TiAu8 (I4/mmm)

TiAu8 was built from TiPt8 (I4/mmm) by replacing Pt by Au.

Method
Structure relaxed by r2SCAN in our DFT code. Relaxed separately: the hybrid HSE06 (our DFT code), PBEsol (our DFT code) and the machine-learned potential SevenNet-0.

Computing times, on virtual CPUs of a shared AMD EPYC server
Method | k-points | One run
r2SCAN (our DFT code) | 9×9×9 | 2 min on 1 CPU
r2SCAN (VASP) | 9×9×9 | not given
PBEsol (our DFT code) | 9×9×9 | 74 s on 1 CPU
OFR2 (VASP) | 9×9×9 | not given
r2SCAN+SOC (our DFT code) | 9×9×9 | 86 s on 4 CPUs
HISS (our DFT code) | 9×9×9 | 96 s on 16 CPUs
HSE06 (our DFT code) | 9×9×9 | 2 min on 16 CPUs
SevenNet-0 | n/a | under 1 s on 1 CPU
One run is the wall time to compute the 9-atom cell from scratch, at fixed geometry with those k-points, plus any analysis of its bands, orbitals and charges, which differs between methods.

HSE06 tends to make a metal's bands too wide and its moments too large, so a GGA is often nearer to measurement. The density of states is a broadened average over interpolated bands, and can be 20% or more from the value at the Fermi level itself.

Properties
Property | r2SCAN | HSE06 | PBEsol | SevenNet-0
Formation energy (eV/atom) | −0.110 | −0.076 | −0.120 | −0.175
Volume per atom (Å³) | 17.39 | 17.39 | 16.88 | 17.80
Bulk modulus (GPa) | n/a | n/a | n/a | 141
Density of states within 0.4 eV of E_F (states/eV per atom) | 0.65 | 0.49 | 0.69 | n/a

It has no band gap in r2SCAN, and the states at the Fermi level are mainly Ti d and Au d. It has none in HISS or HSE06 either.

Stability
At 0 K, SevenNet-0 finds no imaginary vibration in a supercell of 72 atoms.

Structure
The crystal is tetragonal (I4/mmm). Its primitive cell in POSCAR format:
TiAu8
1.0
-4.4458 4.4458 1.9796
4.4458 -4.4458 1.9796
4.4458 4.4458 -1.9796
Ti Au
1 8
Direct
0 0 0
0.3395 0.3395 0.6789
0.6605 0.6605 0.3211
0.3395 0.6605 0
0.6605 0.3395 0
0 0.3291 0.3291
0 0.6709 0.6709
0.3291 0 0.3291
0.6709 0 0.6709